Relaxed structures: CsNaMoCl6

In CsNaMoCl6, every Mo atom was replaced by Cr or W. Each began in the structure of CsNaMoCl6, and the atoms and the lattice relaxed within its symmetry.

CsNaMoCl6 (P312), spin-polarized, relaxed in r2SCAN+rVV10:
{"group": "P312", "cell": {"a": 6.739, "c": 7.55}, "sites": [["Cl", "6l", 0.3822, 0.0406, 0.6841], ["Cs", "1a", 0, 0, 0], ["Mo", "1f", "2/3", "1/3", 0.5], ["Na", "1d", "1/3", "2/3", 0.5]]}

CsNaMoCl6 (P312), spin-polarized, relaxed in HSE06:
{"group": "P312", "cell": {"a": 6.932, "c": 7.548}, "sites": [["Cl", "6l", 0.392, 0.0482, 0.6833], ["Cs", "1a", 0, 0, 0], ["Mo", "1f", "2/3", "1/3", 0.5], ["Na", "1d", "1/3", "2/3", 0.5]]}

CsNaCrCl6 (P312), spin-polarized, relaxed in PBEsol:
{"group": "P312", "cell": {"a": 6.738, "c": 7.304}, "sites": [["Cl", "6l", 0.3967, 0.0534, 0.6815], ["Cr", "1f", "2/3", "1/3", 0.5], ["Cs", "1a", 0, 0, 0], ["Na", "1d", "1/3", "2/3", 0.5]]}

CsNaCrCl6 (P312), spin-polarized, relaxed in r2SCAN+rVV10:
{"group": "P312", "cell": {"a": 6.646, "c": 7.434}, "sites": [["Cl", "6l", 0.3917, 0.0465, 0.6813], ["Cr", "1f", "2/3", "1/3", 0.5], ["Cs", "1a", 0, 0, 0], ["Na", "1d", "1/3", "2/3", 0.5]]}

CsNaCrCl6 (P312), spin-polarized, relaxed in HSE06:
{"group": "P312", "cell": {"a": 6.86, "c": 7.508}, "sites": [["Cl", "6l", 0.3949, 0.0519, 0.6796], ["Cr", "1f", "2/3", "1/3", 0.5], ["Cs", "1a", 0, 0, 0], ["Na", "1d", "1/3", "2/3", 0.5]]}

CsNaWCl6 (P312), relaxed in PBEsol:
{"group": "P312", "cell": {"a": 6.815, "c": 7.419}, "sites": [["Cl", "6l", 0.388, 0.046, 0.6839], ["Cs", "1a", 0, 0, 0], ["Na", "1d", "1/3", "2/3", 0.5], ["W", "1f", "2/3", "1/3", 0.5]]}

CsNaWCl6 (P312), relaxed in r2SCAN+rVV10:
{"group": "P312", "cell": {"a": 6.706, "c": 7.552}, "sites": [["Cl", "6l", 0.382, 0.0413, 0.6822], ["Cs", "1a", 0, 0, 0], ["Na", "1d", "1/3", "2/3", 0.5], ["W", "1f", "2/3", "1/3", 0.5]]}

CsNaCrCl6 (P312), held on the lattice of CsNaMoCl6, spin-polarized, relaxed in r2SCAN:
{"group": "P312", "cell": {"a": 6.83, "c": 7.624}, "sites": [["Cl", "6l", 0.3981, 0.0517, 0.6765], ["Cr", "1f", "2/3", "1/3", 0.5], ["Cs", "1a", 0, 0, 0], ["Na", "1d", "1/3", "2/3", 0.5]]}

CsNaCrCl6 (P312), held on the lattice of CsNaMoCl6, spin-polarized, relaxed in PBEsol:
{"group": "P312", "cell": {"a": 6.828, "c": 7.407}, "sites": [["Cl", "6l", 0.3996, 0.056, 0.6788], ["Cr", "1f", "2/3", "1/3", 0.5], ["Cs", "1a", 0, 0, 0], ["Na", "1d", "1/3", "2/3", 0.5]]}

CsNaCrCl6 (P312), held on the lattice of CsNaMoCl6, spin-polarized, relaxed in r2SCAN+rVV10:
{"group": "P312", "cell": {"a": 6.738, "c": 7.551}, "sites": [["Cl", "6l", 0.3944, 0.0492, 0.6783], ["Cr", "1f", "2/3", "1/3", 0.5], ["Cs", "1a", 0, 0, 0], ["Na", "1d", "1/3", "2/3", 0.5]]}

CsNaCrCl6 (P312), held on the lattice of CsNaMoCl6, spin-polarized, relaxed in HSE06:
{"group": "P312", "cell": {"a": 6.932, "c": 7.551}, "sites": [["Cl", "6l", 0.3967, 0.0539, 0.6782], ["Cr", "1f", "2/3", "1/3", 0.5], ["Cs", "1a", 0, 0, 0], ["Na", "1d", "1/3", "2/3", 0.5]]}
